Trigonal Cd6ZnSe3Te4 from first principles

Cd6ZnSe3Te4 was derived from Cd6HgSe3Te4 (R3m; itself made from CdTe by substitution) by replacing Hg by Zn.

The geometry is from HSE06 (our DFT code, 420 eV cutoff) under symmetry constraints. Values from r2SCAN (our DFT code) and the machine-learned potential SevenNet-l3i5+D3(BJ) follow a separate relaxation.

Computing times, on virtual CPUs of a shared AMD EPYC server
Method | k-points | One run
HSE06 (our DFT code) | 7×7×7 | 3.5 min on 16 CPUs
r2SCAN (our DFT code) | 7×7×7 | 3 min on 4 CPUs
TM (VASP) | 7×7×7 | not given
HSEsol (our DFT code) | 4×4×4 | 1.7 min on 12 CPUs
SevenNet-l3i5+D3(BJ) | n/a | under 1 s on 1 CPU
One run is the wall time to compute the 14-atom cell from scratch, at fixed geometry with those k-points, plus any analysis of its bands, orbitals and charges, which differs between methods. Semilocal runs correct the energies, forces and stresses of HSEsol (our DFT code) for a coarse k-mesh, and a single run's time leaves them out.

Spin-orbit coupling is left out of the properties listed below, though the crystal holds Te.

The crystal is trigonal (R3m). Its primitive cell in POSCAR format:
Cd6ZnSe3Te4
1.0
4.47 0 0
-2.235 -3.8712 0
0 2.5808 -25.5858
Se Cd Te Zn
3 6 4 1
Direct
0.0327 0.0654 0.0981
0.1796 0.3591 0.5387
0.3209 0.6419 0.9628
0.998 0.996 0.9941
0.7099 0.4199 0.1298
0.4276 0.8551 0.2827
0.145 0.29 0.435
0.8568 0.7136 0.5704
0.5745 0.1489 0.7234
0.7469 0.4938 0.2406
0.4643 0.9287 0.393
0.8937 0.7875 0.6812
0.6113 0.2226 0.8339
0.2887 0.5775 0.8662

At 0 K, PBEsol in our DFT code finds no imaginary vibration at the zone centre.

Band gap (eV): HSE06 gives 1.05, r2SCAN gives 0.67
Formation energy (eV/atom): HSE06 gives −0.660, r2SCAN gives −0.636, SevenNet-l3i5+D3(BJ) gives −0.441
Volume per atom (Å³): HSE06 gives 31.62, r2SCAN gives 31.46, SevenNet-l3i5+D3(BJ) gives 31.11
Bulk modulus (GPa): SevenNet-l3i5+D3(BJ) gives 43

In HSE06 the gap is direct. Local-orbital LDA in the program CP2K disagrees on the band gap, giving 0.02 eV. PBEsol in our DFT code disagrees on the band gap, giving 0.17 eV.